Relaxed structures: RhAs

The outermost plane of As on both faces of a (100) film of RhAs was replaced by P, Zr or Sb. The film has 16 atoms in its cell. They relaxed, at the in-plane lattice that an earlier step gave it.

A (100) film of RhAs, about 11 Å thick, relaxed in PBEsol (VASP):
16
Lattice="3.6085 0 0 0 6.0567 0 0 0 23.6073" pbc="T T F"
As 2.706 3.53 6.591
Rh 0.902 4.79 7.632
Rh 2.706 1.308 7.665
As 0.902 2.527 8.644
As 2.706 5.524 9.258
Rh 2.706 1.837 10.432
Rh 0.902 4.202 10.444
As 0.902 0.509 11.453
As 2.706 3.537 12.154
Rh 2.706 1.173 13.164
Rh 0.902 4.865 13.176
As 0.902 2.496 14.35
As 2.706 5.555 14.963
Rh 0.902 4.337 15.942
Rh 2.706 1.762 15.975
As 0.902 0.502 17.017

A (100) film of RhAs, about 11 Å thick, relaxed in SOGGA (VASP):
16
Lattice="3.6085 0 0 0 6.0567 0 0 0 23.6073" pbc="T T F"
As 2.706 3.531 6.649
Rh 2.706 1.302 7.696
Rh 0.902 4.795 7.68
As 0.902 2.521 8.664
As 2.706 5.526 9.29
Rh 2.706 1.844 10.44
Rh 0.902 4.196 10.457
As 0.902 0.512 11.45
As 2.706 3.541 12.157
Rh 2.706 1.168 13.15
Rh 0.902 4.872 13.168
As 0.902 2.497 14.318
As 2.706 5.55 14.943
Rh 2.706 1.767 15.927
Rh 0.902 4.33 15.912
As 0.902 0.502 16.958

A (100) film of RhAs, about 11 Å thick, relaxed in r2SCAN (VASP):
16
Lattice="3.6085 0 0 0 6.0567 0 0 0 23.6073" pbc="T T F"
As 2.706 3.51 6.47
Rh 0.902 4.745 7.53
Rh 2.706 1.329 7.631
As 0.902 2.545 8.608
As 2.706 5.525 9.2
Rh 2.706 1.827 10.426
Rh 0.902 4.237 10.411
As 0.902 0.509 11.458
As 2.706 3.537 12.149
Rh 2.706 1.209 13.196
Rh 0.902 4.855 13.181
As 0.902 2.497 14.407
As 2.706 5.573 14.999
Rh 0.902 4.358 15.976
Rh 2.706 1.716 16.077
As 0.902 0.481 17.137

A (100) film of RhAs, about 11 Å thick, with P for the outermost As, relaxed in PBEsol (VASP):
16
Lattice="3.6085 0 0 0 6.0567 0 0 0 23.4585" pbc="T T F"
P 2.706 3.494 6.675
Rh 0.902 4.678 7.48
Rh 2.706 1.365 7.584
As 0.902 2.5 8.623
As 2.706 5.534 9.149
Rh 0.902 4.243 10.343
Rh 2.706 1.875 10.38
As 0.902 0.538 11.37
As 2.706 3.566 12.088
Rh 2.706 1.215 13.116
Rh 0.902 4.903 13.079
As 0.902 2.505 14.31
As 2.706 5.529 14.835
Rh 0.902 4.393 15.874
Rh 2.706 1.65 15.979
P 0.902 0.466 16.784

A (100) film of RhAs, about 11 Å thick, with P for the outermost As, relaxed in SOGGA (VASP):
16
Lattice="3.6085 0 0 0 6.0567 0 0 0 23.4585" pbc="T T F"
P 2.706 3.498 6.734
Rh 0.902 4.686 7.532
Rh 2.706 1.359 7.613
As 0.902 2.495 8.64
As 2.706 5.536 9.182
Rh 2.706 1.879 10.387
Rh 0.902 4.235 10.357
As 0.902 0.539 11.368
As 2.706 3.568 12.091
Rh 2.706 1.206 13.102
Rh 0.902 4.907 13.071
As 0.902 2.507 14.277
As 2.706 5.523 14.818
Rh 0.902 4.388 15.845
Rh 2.706 1.658 15.926
P 0.902 0.469 16.724

A (100) film of RhAs, about 11 Å thick, with P for the outermost As, relaxed in r2SCAN (VASP):
16
Lattice="3.6085 0 0 0 6.0567 0 0 0 23.4585" pbc="T T F"
P 2.706 3.475 6.56
Rh 0.902 4.642 7.373
Rh 2.706 1.384 7.541
As 0.902 2.517 8.59
As 2.706 5.535 9.093
Rh 0.902 4.273 10.307
Rh 2.706 1.866 10.374
As 0.902 0.535 11.376
As 2.706 3.563 12.083
Rh 0.902 4.894 13.085
Rh 2.706 1.244 13.152
As 0.902 2.506 14.366
As 2.706 5.546 14.868
Rh 0.902 4.412 15.917
Rh 2.706 1.614 16.085
P 0.902 0.447 16.899

A (100) film of RhAs, about 11 Å thick, with Zr for the outermost As, relaxed in PBEsol (VASP):
16
Lattice="3.6085 0 0 0 6.0567 0 0 0 23.4585" pbc="T T F"
Zr 2.706 3.552 6.427
Rh 2.706 1.263 7.549
Rh 0.902 4.852 7.606
As 0.902 2.52 8.5
As 2.706 5.531 9.263
Rh 2.706 1.809 10.343
Rh 0.902 4.2 10.377
As 0.902 0.501 11.393
As 2.706 3.529 12.065
Rh 2.706 1.172 13.082
Rh 0.902 4.837 13.115
As 0.902 2.503 14.195
As 2.706 5.548 14.959
Rh 2.706 1.824 15.853
Rh 0.902 4.291 15.909
Zr 0.902 0.524 17.031

A (100) film of RhAs, about 11 Å thick, with Zr for the outermost As, relaxed in SOGGA (VASP):
16
Lattice="3.6085 0 0 0 6.0567 0 0 0 23.4585" pbc="T T F"
Zr 2.706 3.555 6.473
Rh 2.706 1.258 7.583
Rh 0.902 4.854 7.65
As 0.902 2.517 8.523
As 2.706 5.53 9.29
Rh 2.706 1.815 10.348
Rh 0.902 4.194 10.395
As 0.902 0.502 11.389
As 2.706 3.531 12.07
Rh 2.706 1.166 13.063
Rh 0.902 4.844 13.11
As 0.902 2.502 14.169
As 2.706 5.546 14.936
Rh 2.706 1.826 15.808
Rh 0.902 4.286 15.876
Zr 0.902 0.527 16.986

A (100) film of RhAs, about 11 Å thick, with Zr for the outermost As, relaxed in r2SCAN (VASP):
16
Lattice="3.6085 0 0 0 6.0567 0 0 0 23.4585" pbc="T T F"
Zr 2.706 3.56 6.344
Rh 2.706 1.271 7.5
Rh 0.902 4.847 7.534
As 0.902 2.529 8.44
As 2.706 5.535 9.226
Rh 2.706 1.783 10.339
Rh 0.902 4.214 10.343
As 0.902 0.489 11.398
As 2.706 3.517 12.061
Rh 2.706 1.185 13.115
Rh 0.902 4.811 13.119
As 0.902 2.507 14.232
As 2.706 5.557 15.018
Rh 2.706 1.819 15.924
Rh 0.902 4.299 15.959
Zr 0.902 0.532 17.115

A (100) film of RhAs, about 11 Å thick, with Sb for the outermost As, relaxed in PBEsol (VASP):
16
Lattice="3.6085 0 0 0 6.0567 0 0 0 23.4585" pbc="T T F"
Sb 2.706 3.607 6.252
Rh 2.706 1.283 7.585
Rh 0.902 4.93 7.646
As 0.902 2.557 8.496
As 2.706 5.5 9.216
Rh 2.706 1.765 10.343
Rh 0.902 4.13 10.383
As 0.902 0.455 11.395
As 2.706 3.483 12.063
Rh 2.706 1.102 13.076
Rh 0.902 4.793 13.116
As 0.902 2.471 14.243
As 2.706 5.585 14.963
Rh 2.706 1.902 15.812
Rh 0.902 4.312 15.873
Sb 0.902 0.579 17.206

A (100) film of RhAs, about 11 Å thick, with Sb for the outermost As, relaxed in SOGGA (VASP):
16
Lattice="3.6085 0 0 0 6.0567 0 0 0 23.4585" pbc="T T F"
Sb 2.706 3.61 6.314
Rh 2.706 1.274 7.612
Rh 0.902 4.942 7.687
As 0.902 2.553 8.517
As 2.706 5.499 9.247
Rh 2.706 1.771 10.347
Rh 0.902 4.123 10.397
As 0.902 0.456 11.392
As 2.706 3.484 12.067
Rh 2.706 1.094 13.061
Rh 0.902 4.799 13.111
As 0.902 2.471 14.212
As 2.706 5.581 14.942
Rh 2.706 1.914 15.771
Rh 0.902 4.302 15.847
Sb 0.902 0.582 17.144

A (100) film of RhAs, about 11 Å thick, with Sb for the outermost As, relaxed in r2SCAN (VASP):
16
Lattice="3.6085 0 0 0 6.0567 0 0 0 23.4585" pbc="T T F"
Sb 2.706 3.591 6.104
Rh 2.706 1.319 7.563
Rh 0.902 4.857 7.582
As 0.902 2.568 8.462
As 2.706 5.506 9.152
Rh 2.706 1.746 10.35
Rh 0.902 4.18 10.351
As 0.902 0.46 11.405
As 2.706 3.489 12.053
Rh 2.706 1.152 13.108
Rh 0.902 4.774 13.108
As 0.902 2.478 14.306
As 2.706 5.596 14.997
Rh 2.706 1.829 15.876
Rh 0.902 4.347 15.895
Sb 0.902 0.563 17.354
